Relaxed structures: TiNbN2

A uniaxial stress strained TiNbN2 along [100]. Positive strain is tensile. Indices refer to the conventional cell of the ordered crystal (P4/mmm). On the cubic axes of the simpler crystal in which Ti and Nb aren't told apart, [100] is of the type <110>. The atoms and the rest of the lattice relaxed, so that the only stress is the imposed one.

TiNbN2 (P4/mmm), -2% uniaxial strain along [100], relaxed in PBE (Quantum ESPRESSO):
{"group": "Pmmm", "cell": {"a": 3.016, "b": 3.112, "c": 4.333}, "sites": [["N", "1c", 0, 0, 0.5], ["N", "1f", 0.5, 0.5, 0], ["Nb", "1h", 0.5, 0.5, 0.5], ["Ti", "1a", 0, 0, 0]]}

TiNbN2 (P4/mmm), -1% uniaxial strain along [100], relaxed in PBE (Quantum ESPRESSO):
{"group": "Pmmm", "cell": {"a": 3.046, "b": 3.095, "c": 4.329}, "sites": [["N", "1c", 0, 0, 0.5], ["N", "1f", 0.5, 0.5, 0], ["Nb", "1h", 0.5, 0.5, 0.5], ["Ti", "1a", 0, 0, 0]]}

TiNbN2 (P4/mmm), +1% uniaxial strain along [100], relaxed in PBE (Quantum ESPRESSO):
{"group": "Pmmm", "cell": {"a": 3.06, "b": 3.108, "c": 4.32}, "sites": [["N", "1c", 0, 0, 0.5], ["N", "1f", 0.5, 0.5, 0], ["Nb", "1h", 0.5, 0.5, 0.5], ["Ti", "1a", 0, 0, 0]]}

TiNbN2 (P4/mmm), +2% uniaxial strain along [100], relaxed in PBE (Quantum ESPRESSO):
{"group": "Pmmm", "cell": {"a": 3.044, "b": 3.139, "c": 4.316}, "sites": [["N", "1c", 0, 0, 0.5], ["N", "1f", 0.5, 0.5, 0], ["Nb", "1h", 0.5, 0.5, 0.5], ["Ti", "1a", 0, 0, 0]]}

TiNbN2 (P4/mmm), +2% uniaxial strain along [100], other dimensions held, relaxed in PBE (Quantum ESPRESSO):
{"group": "Pmmm", "cell": {"a": 3.077, "b": 3.139, "c": 4.325}, "sites": [["N", "1c", 0, 0, 0.5], ["N", "1f", 0.5, 0.5, 0], ["Nb", "1h", 0.5, 0.5, 0.5], ["Ti", "1a", 0, 0, 0]]}
